Relaxed structures: MnS

In MnS at 7.5 GPa, every Mn atom was replaced by Co or Ni. Each began in the structure of MnS, and the atoms and the lattice relaxed at 7.5 GPa within its symmetry.

CoS (P63/mmc), at 7.5 GPa, relaxed in PBEsol (GPAW):
{"group": "P6_3/mmc", "cell": {"a": 3.267, "c": 4.992}, "sites": [["Co", "2a", 0, 0, 0], ["S", "2c", "1/3", "2/3", 0.25]]}
